Relaxed structures: CaCu3S3

In CaCu3S3, one Ca atom in 4 was replaced by Mg or Pb. All runs used one cell of 28 atoms, in which the atoms and the lattice relaxed.

CaCu3S3 (R-3), relaxed in LDA (our DFT code):
{"group": "R-3", "cell": {"a": 6.466, "c": 19.31}, "sites": [["Ca", "6c", 0, 0, 0.1665], ["Cu", "18f", 0.0003, 0.3358, 0.6233], ["S", "18f", 0.0004, 0.331, 0.4118]]}

Mg substituting for Ca in CaCu3S3 (R-3), 1 in 4, relaxed in r2SCAN (our DFT code):
{"group": "R3", "cell": {"a": 6.583, "c": 39.194}, "sites": [["Ca", "3a", 0, 0, 0.0832], ["Ca", "3a", 0, 0, 0.4169], ["Ca", "3a", 0, 0, 0.9168], ["Cu", "9b", 0.0003, 0.6687, 0.4793], ["Cu", "9b", 0.0008, 0.3311, 0.6874], ["Cu", "9b", 0.0087, 0.3346, 0.8562], ["Cu", "9b", 0.01, 0.6759, 0.9771], ["Mg", "3a", 0, 0, 0.5833], ["S", "9b", 0.002, 0.3336, 0.795], ["S", "9b", 0.0027, 0.6687, 0.0382], ["S", "9b", 0.0095, 0.6668, 0.2078], ["S", "9b", 0.0112, 0.3439, 0.2922]]}

Mg substituting for Ca in CaCu3S3 (R-3), 1 in 4, relaxed in PBEsol (VASP):
{"group": "R3", "cell": {"a": 6.52, "c": 38.735}, "sites": [["Ca", "3a", 0, 0, 0.0833], ["Ca", "3a", 0, 0, 0.5831], ["Ca", "3a", 0, 0, 0.9167], ["Cu", "9b", 0.0007, 0.3337, 0.6463], ["Cu", "9b", 0.0018, 0.6634, 0.187], ["Cu", "9b", 0.0077, 0.3361, 0.8109], ["Cu", "9b", 0.0086, 0.6724, 0.6891], ["Mg", "3a", 0, 0, 0.4167], ["S", "9b", 0.0002, 0.6662, 0.9615], ["S", "9b", 0.0034, 0.676, 0.4587], ["S", "9b", 0.0037, 0.3266, 0.3746], ["S", "9b", 0.0046, 0.3362, 0.8719]]}

Mg substituting for Ca in CaCu3S3 (R-3), 1 in 4, relaxed in LDA (our DFT code):
{"group": "R3", "cell": {"a": 6.441, "c": 38.234}, "sites": [["Ca", "3a", 0, 0, 0.0833], ["Ca", "3a", 0, 0, 0.5831], ["Ca", "3a", 0, 0, 0.9167], ["Cu", "9b", 0.001, 0.3336, 0.6461], ["Cu", "9b", 0.0014, 0.6633, 0.1871], ["Cu", "9b", 0.0079, 0.3363, 0.811], ["Cu", "9b", 0.0087, 0.6722, 0.6891], ["Mg", "3a", 0, 0, 0.4167], ["S", "9b", 0.0004, 0.6681, 0.2946], ["S", "9b", 0.0039, 0.6758, 0.4587], ["S", "9b", 0.0042, 0.3275, 0.3746], ["S", "9b", 0.0049, 0.3368, 0.8721]]}

Pb substituting for Ca in CaCu3S3 (R-3), 1 in 4, relaxed in r2SCAN (our DFT code):
{"group": "R3", "cell": {"a": 6.625, "c": 40.256}, "sites": [["Ca", "3a", 0, 0, 0.0832], ["Ca", "3a", 0, 0, 0.5833], ["Ca", "3a", 0, 0, 0.9168], ["Cu", "9b", 0.0004, 0.6657, 0.8563], ["Cu", "9b", 0.0013, 0.664, 0.02], ["Cu", "9b", 0.0018, 0.3342, 0.9771], ["Cu", "9b", 0.003, 0.34, 0.1465], ["Pb", "3a", 0, 0, 0.4168], ["S", "9b", 0.0007, 0.6684, 0.627], ["S", "9b", 0.0015, 0.3343, 0.5397], ["S", "9b", 0.0058, 0.336, 0.7035], ["S", "9b", 0.0083, 0.6713, 0.7965]]}

Pb substituting for Ca in CaCu3S3 (R-3), 1 in 4, relaxed in PBEsol (VASP):
{"group": "R3", "cell": {"a": 6.558, "c": 39.766}, "sites": [["Ca", "3a", 0, 0, 0.0833], ["Ca", "3a", 0, 0, 0.4167], ["Ca", "3a", 0, 0, 0.9168], ["Cu", "9b", 0.0006, 0.6717, 0.647], ["Cu", "9b", 0.0006, 0.3352, 0.6892], ["Cu", "9b", 0.0032, 0.6688, 0.1441], ["Cu", "9b", 0.0066, 0.3396, 0.1864], ["Pb", "3a", 0, 0, 0.5832], ["S", "9b", 0.0008, 0.6593, 0.5371], ["S", "9b", 0.0011, 0.3317, 0.7934], ["S", "9b", 0.0018, 0.6675, 0.3733], ["S", "9b", 0.0062, 0.3334, 0.9629]]}

Pb substituting for Ca in CaCu3S3 (R-3), 1 in 4, relaxed in LDA (our DFT code):
{"group": "R3", "cell": {"a": 6.478, "c": 39.278}, "sites": [["Ca", "3a", 0, 0, 0.0832], ["Ca", "3a", 0, 0, 0.5833], ["Ca", "3a", 0, 0, 0.9167], ["Cu", "9b", 0.0004, 0.3271, 0.4804], ["Cu", "9b", 0.0011, 0.6645, 0.1895], ["Cu", "9b", 0.0017, 0.3339, 0.6439], ["Cu", "9b", 0.0051, 0.6668, 0.0196], ["Pb", "3a", 0, 0, 0.4168], ["S", "9b", 0.0002, 0.3403, 0.3703], ["S", "9b", 0.0007, 0.6688, 0.2932], ["S", "9b", 0.0033, 0.3356, 0.8734], ["S", "9b", 0.0084, 0.6746, 0.7964]]}
